Relaxed structures: MgTe

In MgTe, one Mg atom in 18 was replaced by Al, Ga or In. All runs used one cell of 36 atoms, in which the atoms and the lattice relaxed.

Al substituting for Mg in MgTe (P63mc), 1 in 18, spin-polarized, relaxed in PBE (VASP):
{"group": "R3m", "cell": {"a": 13.848, "c": 22.461}, "sites": [["Al", "3a", 0, 0, 0.9422], ["Mg", "3a", 0, 0, 0.2775], ["Mg", "3a", 0, 0, 0.6116], ["Mg", "9b", 0.1103, 0.5551, 0.4444], ["Mg", "9b", 0.1109, 0.2218, 0.4445], ["Mg", "9b", 0.111, 0.2221, 0.1106], ["Mg", "18c", 0.0001, 0.3346, 0.9444], ["Te", "3a", 0, 0, 0.0675], ["Te", "3a", 0, 0, 0.4032], ["Te", "3a", 0, 0, 0.7375], ["Te", "9b", 0.1102, 0.5551, 0.5705], ["Te", "9b", 0.1108, 0.2216, 0.2361], ["Te", "9b", 0.111, 0.2221, 0.5702], ["Te", "18c", 0.0001, 0.3332, 0.4034]]}

Ga substituting for Mg in MgTe (P63mc), 1 in 18, spin-polarized, relaxed in PBE (VASP):
{"group": "R3m", "cell": {"a": 13.841, "c": 22.5}, "sites": [["Ga", "3a", 0, 0, 0.277], ["Mg", "3a", 0, 0, 0.6108], ["Mg", "3a", 0, 0, 0.9447], ["Mg", "9b", 0.1105, 0.5552, 0.7773], ["Mg", "9b", 0.1106, 0.5553, 0.1111], ["Mg", "9b", 0.111, 0.222, 0.7777], ["Mg", "18c", 0.001, 0.3336, 0.6111], ["Te", "3a", 0, 0, 0.0703], ["Te", "3a", 0, 0, 0.404], ["Te", "3a", 0, 0, 0.7364], ["Te", "9b", 0.108, 0.554, 0.9029], ["Te", "9b", 0.111, 0.2219, 0.5698], ["Te", "9b", 0.111, 0.2221, 0.9033], ["Te", "18c", 0, 0.3331, 0.7365]]}

In substituting for Mg in MgTe (P63mc), 1 in 18, spin-polarized, relaxed in PBE (VASP):
{"group": "R3m", "cell": {"a": 13.888, "c": 22.581}, "sites": [["In", "3a", 0, 0, 0.943], ["Mg", "3a", 0, 0, 0.2777], ["Mg", "3a", 0, 0, 0.6116], ["Mg", "9b", 0.1089, 0.5545, 0.4423], ["Mg", "9b", 0.1092, 0.5546, 0.7792], ["Mg", "9b", 0.1109, 0.2219, 0.4444], ["Mg", "18c", 0.0026, 0.3339, 0.278], ["Te", "3a", 0, 0, 0.0768], ["Te", "3a", 0, 0, 0.4033], ["Te", "3a", 0, 0, 0.7373], ["Te", "9b", 0.0969, 0.5485, 0.5669], ["Te", "9b", 0.111, 0.2219, 0.57], ["Te", "9b", 0.1111, 0.2221, 0.2373], ["Te", "18c", 0.0012, 0.334, 0.0696]]}
